Relaxed structures: Ba2ZrTiO6

Hydrostatic pressure was applied to Ba2ZrTiO6. The atoms and the lattice relaxed at each pressure.

Ba2ZrTiO6 (Fm-3m), at 5 GPa, relaxed in PBE (VASP):
{"group": "Fm-3m", "cell": {"a": 8.16}, "sites": [["Ba", "8c", 0.25, 0.25, 0.25], ["O", "24e", 0, 0, 0.2429], ["Ti", "4a", 0, 0, 0], ["Zr", "4b", 0, 0, 0.5]]}

Ba2ZrTiO6 (Fm-3m), at 5 GPa, relaxed in LDA (ABINIT):
{"group": "Fm-3m", "cell": {"a": 8.011}, "sites": [["Ba", "8c", 0.25, 0.25, 0.25], ["O", "24e", 0, 0, 0.2424], ["Ti", "4a", 0, 0, 0], ["Zr", "4b", 0, 0, 0.5]]}

Ba2ZrTiO6 (Fm-3m), at 10 GPa, relaxed in PBE (VASP):
{"group": "Fm-3m", "cell": {"a": 8.088}, "sites": [["Ba", "8c", 0.25, 0.25, 0.25], ["O", "24e", 0, 0, 0.2428], ["Ti", "4a", 0, 0, 0], ["Zr", "4b", 0, 0, 0.5]]}

Ba2ZrTiO6 (Fm-3m), at 10 GPa, relaxed in LDA (ABINIT):
{"group": "Fm-3m", "cell": {"a": 7.95}, "sites": [["Ba", "8c", 0.25, 0.25, 0.25], ["O", "24e", 0, 0, 0.2423], ["Ti", "4a", 0, 0, 0], ["Zr", "4b", 0, 0, 0.5]]}

Ba2ZrTiO6 (Fm-3m), at 20 GPa, relaxed in PBE (VASP):
{"group": "Fm-3m", "cell": {"a": 7.966}, "sites": [["Ba", "8c", 0.25, 0.25, 0.25], ["O", "24e", 0, 0, 0.2426], ["Ti", "4a", 0, 0, 0], ["Zr", "4b", 0, 0, 0.5]]}

Ba2ZrTiO6 (Fm-3m), at 20 GPa, relaxed in LDA (ABINIT):
{"group": "Fm-3m", "cell": {"a": 7.844}, "sites": [["Ba", "8c", 0.25, 0.25, 0.25], ["O", "24e", 0, 0, 0.2422], ["Ti", "4a", 0, 0, 0], ["Zr", "4b", 0, 0, 0.5]]}
